Relaxed structures: LaNi3Si2

Films of LaNi3Si2 with (10-10) faces were cut to different thicknesses. Each has the bulk's composition, and bare surfaces. Indices refer to the conventional cell of the ordered crystal (P63/mmc). The in-plane lattice was held at the bulk's, and all atoms relaxed.

LaNi3Si2 (P63/mmc), relaxed in PBEsol (VASP):
{"group": "P6_3/mmc", "cell": {"a": 3.935, "c": 13.493}, "sites": [["La", "2b", 0, 0, 0.25], ["Ni", "2a", 0, 0, 0], ["Ni", "4f", "1/3", "2/3", 0.0773], ["Si", "4f", "1/3", "2/3", 0.5938]]}

The (10-10) surface of LaNi3Si2 (P63/mmc), 3.4 Å film, relaxed in r2SCAN (VASP):
12
Lattice="3.9478 0 0 0 13.6828 0 0 0 15.272" pbc="T T F"
Si 0 7.54 6.634
Si 0 12.984 6.634
La 1.974 10.262 6.734
Ni 0 2.154 6.94
Ni 0 4.688 6.94
Ni 1.974 0 7.636
Ni 1.974 6.841 7.636
Ni 0 8.995 8.332
Ni 0 11.529 8.332
La 1.974 3.421 8.538
Si 0 0.699 8.638
Si 0 6.143 8.638

The (10-10) surface of LaNi3Si2 (P63/mmc), 3.4 Å film, relaxed in PBEsol (VASP):
12
Lattice="3.9352 0 0 0 13.4922 0 0 0 15.272" pbc="T T F"
Si 0 7.409 6.593
Si 0 12.829 6.593
La 1.968 10.119 6.75
Ni 0 2.087 6.956
Ni 0 4.659 6.956
Ni 1.968 0 7.636
Ni 1.968 6.746 7.636
Ni 0 8.833 8.316
Ni 0 11.405 8.316
La 1.968 3.373 8.522
Si 0 0.663 8.679
Si 0 6.083 8.679

The (10-10) surface of LaNi3Si2 (P63/mmc), 6.8 Å film, relaxed in r2SCAN (VASP):
24
Lattice="3.9478 0 0 0 13.6828 0 0 0 18.6799" pbc="T T F"
Si 0 7.91 6.655
Si 0 12.614 6.655
Ni 0 1.161 6.752
Ni 0 5.681 6.752
La 1.974 3.421 7.285
La 1.974 10.262 7.356
Ni 1.974 6.957 7.468
Ni 1.974 13.567 7.468
Si 0 1.469 8.903
Si 0 5.372 8.903
Ni 0 7.711 8.91
Ni 0 12.813 8.91
Ni 1.974 0.87 9.77
Ni 1.974 5.971 9.77
Si 1.974 8.311 9.777
Si 1.974 12.213 9.777
Ni 0 0.116 11.212
Ni 0 6.726 11.212
La 0 3.421 11.323
La 0 10.262 11.395
Ni 1.974 8.002 11.928
Ni 1.974 12.522 11.928
Si 1.974 1.068 12.025
Si 1.974 5.773 12.025

The (10-10) surface of LaNi3Si2 (P63/mmc), 6.8 Å film, relaxed in PBEsol (VASP):
24
Lattice="3.9352 0 0 0 13.4922 0 0 0 18.6799" pbc="T T F"
Ni 0 1.154 6.662
Ni 0 5.592 6.662
Si 0 7.824 6.688
Si 0 12.414 6.688
La 1.968 3.373 7.295
Ni 1.968 6.845 7.469
La 1.968 10.119 7.472
Ni 1.968 13.393 7.469
Si 0 1.441 8.824
Si 0 5.305 8.824
Ni 0 7.633 8.94
Ni 0 12.606 8.94
Ni 1.968 0.887 9.74
Ni 1.968 5.86 9.74
Si 1.968 8.187 9.856
Si 1.968 12.051 9.856
Ni 0 0.099 11.211
La 0 3.373 11.208
Ni 0 6.647 11.211
La 0 10.119 11.385
Si 1.968 1.078 11.992
Si 1.968 5.668 11.992
Ni 1.968 7.9 12.018
Ni 1.968 12.339 12.018

The (10-10) surface of LaNi3Si2 (P63/mmc), 10.2 Å film, relaxed in r2SCAN (VASP):
36
Lattice="3.9478 0 0 0 13.6828 0 0 0 22.0879" pbc="T T F"
Si 0 7.904 6.58
Si 0 12.62 6.58
Ni 0 1.143 6.658
Ni 0 5.698 6.658
La 1.974 3.421 7.343
La 1.974 10.262 7.36
Ni 1.974 6.934 7.562
Ni 1.974 13.59 7.562
Si 0 1.289 8.819
Si 0 5.552 8.819
Ni 0 7.903 8.817
Ni 0 12.621 8.817
Ni 1.974 1.025 9.937
Ni 1.974 5.817 9.937
Si 1.974 8.145 9.856
Si 1.974 12.38 9.856
Ni 0 0 11.044
La 0 3.421 11.032
Ni 0 6.841 11.044
La 0 10.262 11.056
Si 1.974 1.303 12.232
Si 1.974 5.538 12.232
Ni 1.974 7.866 12.151
Ni 1.974 12.658 12.151
Ni 0 1.061 13.271
Ni 0 5.78 13.271
Si 0 8.131 13.269
Si 0 12.394 13.269
Ni 1.974 0.092 14.526
Ni 1.974 6.749 14.526
La 1.974 3.421 14.728
La 1.974 10.262 14.745
Ni 0 7.985 15.43
Ni 0 12.539 15.43
Si 0 1.063 15.508
Si 0 5.778 15.508

The (10-10) surface of LaNi3Si2 (P63/mmc), 10.2 Å film, relaxed in PBEsol (VASP):
36
Lattice="3.9352 0 0 0 13.4922 0 0 0 22.0879" pbc="T T F"
Ni 0 1.162 6.634
Ni 0 5.584 6.634
Si 0 7.795 6.601
Si 0 12.444 6.601
La 1.968 3.373 7.419
La 1.968 10.119 7.432
Ni 1.968 6.82 7.575
Ni 1.968 13.419 7.575
Si 0 1.268 8.808
Si 0 5.478 8.808
Ni 0 7.825 8.833
Ni 0 12.414 8.833
Ni 1.968 1.019 9.927
Ni 1.968 5.727 9.927
Si 1.968 8.057 9.877
Si 1.968 12.182 9.877
Ni 0 0 11.044
La 0 3.373 11.012
Ni 0 6.746 11.044
La 0 10.119 11.076
Si 1.968 1.31 12.211
Si 1.968 5.436 12.211
Ni 1.968 7.765 12.161
Ni 1.968 12.473 12.161
Ni 0 1.079 13.255
Ni 0 5.667 13.255
Si 0 8.014 13.28
Si 0 12.224 13.28
Ni 1.968 0.073 14.513
Ni 1.968 6.673 14.513
La 1.968 3.373 14.656
La 1.968 10.119 14.669
Si 0 1.049 15.487
Si 0 5.698 15.487
Ni 0 7.908 15.454
Ni 0 12.33 15.454
